Relaxed structures: ScHf4N5

Films of ScHf4N5 with (001) faces were cut to different thicknesses. Each has the bulk's composition, and bare surfaces. The in-plane lattice was held at the bulk's, and all atoms relaxed.

The (001) surface of ScHf4N5 (I4/m), 4.5 Å film, relaxed in PBE (Quantum ESPRESSO):
20
Lattice="7.1717 0 0 0 7.1717 0 0 0 15.2603" pbc="T T F"
N 0 0 6.455
N 2.869 1.415 6.503
N 5.757 2.869 6.503
Sc 3.586 3.586 6.515
N 1.415 4.303 6.503
N 4.303 5.757 6.503
Hf 5.032 0.723 6.568
Hf 0.723 2.14 6.568
Hf 6.448 5.032 6.568
Hf 2.14 6.448 6.568
Sc 0 0 8.745
Hf 2.863 1.446 8.692
Hf 5.726 2.863 8.692
Hf 1.446 4.309 8.692
Hf 4.309 5.726 8.692
N 5.001 0.717 8.757
N 0.717 2.171 8.757
N 3.586 3.586 8.805
N 6.454 5.001 8.757
N 2.171 6.454 8.757

The (001) surface of ScHf4N5 (I4/m), 6.8 Å film, relaxed in PBE (Quantum ESPRESSO):
30
Lattice="7.1717 0 0 0 7.1717 0 0 0 17.5206" pbc="T T F"
N 0 0 6.42
N 2.865 1.404 6.419
N 5.767 2.865 6.419
N 1.404 4.307 6.419
N 4.307 5.767 6.419
Hf 5.017 0.742 6.625
Hf 0.742 2.154 6.625
Sc 3.586 3.586 6.552
Hf 6.43 5.017 6.625
Hf 2.154 6.43 6.625
Sc 0 0 8.76
N 5.022 0.706 8.76
Hf 2.875 1.469 8.76
N 0.706 2.15 8.76
Hf 5.703 2.875 8.76
N 3.586 3.586 8.76
Hf 1.469 4.297 8.76
N 6.465 5.022 8.76
Hf 4.297 5.703 8.76
N 2.15 6.465 8.76
Hf 5.017 0.742 10.895
Hf 0.742 2.154 10.895
Hf 6.43 5.017 10.895
Hf 2.154 6.43 10.895
Sc 3.586 3.586 10.968
N 0 0 11.101
N 2.865 1.404 11.102
N 5.767 2.865 11.102
N 1.404 4.307 11.102
N 4.307 5.767 11.102

The (001) surface of ScHf4N5 (I4/m), 9.0 Å film, relaxed in PBE (Quantum ESPRESSO):
40
Lattice="7.1717 0 0 0 7.1717 0 0 0 19.7809" pbc="T T F"
N 0 0 6.418
N 2.866 1.409 6.469
N 5.763 2.866 6.469
N 1.409 4.306 6.469
N 4.306 5.763 6.469
Hf 5.023 0.734 6.606
Hf 0.734 2.149 6.606
Sc 3.586 3.586 6.563
Hf 6.438 5.023 6.606
Hf 2.149 6.438 6.606
N 5.02 0.712 8.678
N 0.712 2.152 8.678
N 3.586 3.586 8.69
N 6.459 5.02 8.678
N 2.152 6.459 8.678
Sc 0 0 8.812
Hf 2.865 1.451 8.827
Hf 5.721 2.865 8.827
Hf 1.451 4.307 8.827
Hf 4.307 5.721 8.827
Hf 5.037 0.721 10.954
Hf 0.721 2.135 10.954
Sc 3.586 3.586 10.969
Hf 6.45 5.037 10.954
Hf 2.135 6.45 10.954
N 0 0 11.091
N 2.874 1.434 11.103
N 5.738 2.874 11.103
N 1.434 4.298 11.103
N 4.298 5.738 11.103
Sc 0 0 13.218
Hf 2.852 1.437 13.175
Hf 5.735 2.852 13.175
Hf 1.437 4.32 13.175
Hf 4.32 5.735 13.175
N 4.995 0.72 13.312
N 0.72 2.177 13.312
N 6.452 4.995 13.312
N 2.177 6.452 13.312
N 3.586 3.586 13.363
